Computed properties of RePt3S6Se2 (P2/m)

This crystal was modelled from TaPt3S6Se2 (P2/m; itself made from PtS2 by substitution) by replacing Ta by Re.

Method
Structure relaxed by PBE+D3(BJ) in the program VASP. Also run on that structure: r2SCAN+rVV10 (VASP) and all-electron LDA (VWN) (FLEUR).

Computing times, on virtual CPUs of a shared server
Method | k-points | One run
PBE+D3(BJ) (VASP) | 7×10×3 | not given
LDA (VWN) (FLEUR) | 7×10×3 | 32 min on 8 CPUs
r2SCAN+rVV10 (VASP) | 7×10×3 | not given
One run is the wall time to compute the 12-atom cell from scratch, at fixed geometry with those k-points, plus any analysis of its bands, orbitals and charges, which differs between methods.

A machine-learned potential finds that this structure, once disturbed, distorts and gains at least 23 meV per atom. The density of states is a broadened average over interpolated bands, and can be 20% or more from the value at the Fermi level itself. The formation energy's elemental references include the S8 molecule. The spins were started parallel, and another order may lie lower.

Structure
The crystal is monoclinic (P2/m). Its primitive cell in POSCAR format:
RePt3S6Se2
1.0
0 -0.0022 4.8958
3.5722 0 0
0 12.4754 0.0413
S Se Re Pt
6 2 1 3
Direct
0.2554 0.5 0.8376
0.7655 0.5 0.6687
0.2623 0 0.0798
0.7377 0 0.9202
0.2345 0.5 0.3313
0.7446 0.5 0.1624
0.2847 0 0.5849
0.7153 0 0.4151
0 0.5 0
0.0053 0 0.7548
0.9947 0 0.2452
0 0.5 0.5

Properties
Formation energy (eV/atom): PBE+D3(BJ) gives −0.344
Spin moment per atom (μB): PBE+D3(BJ) gives 0.14, r2SCAN+rVV10 gives 0.20, LDA (VWN) gives 0.06
Volume per atom (Å³): PBE+D3(BJ) gives 18.18
Density of states within 0.4 eV of E_F (states/eV per atom): PBE+D3(BJ) gives 0.39, r2SCAN+rVV10 gives 0.25, LDA (VWN) gives 0.48

It has no band gap in PBE+D3(BJ), and the states at the Fermi level are mainly Re d and S p.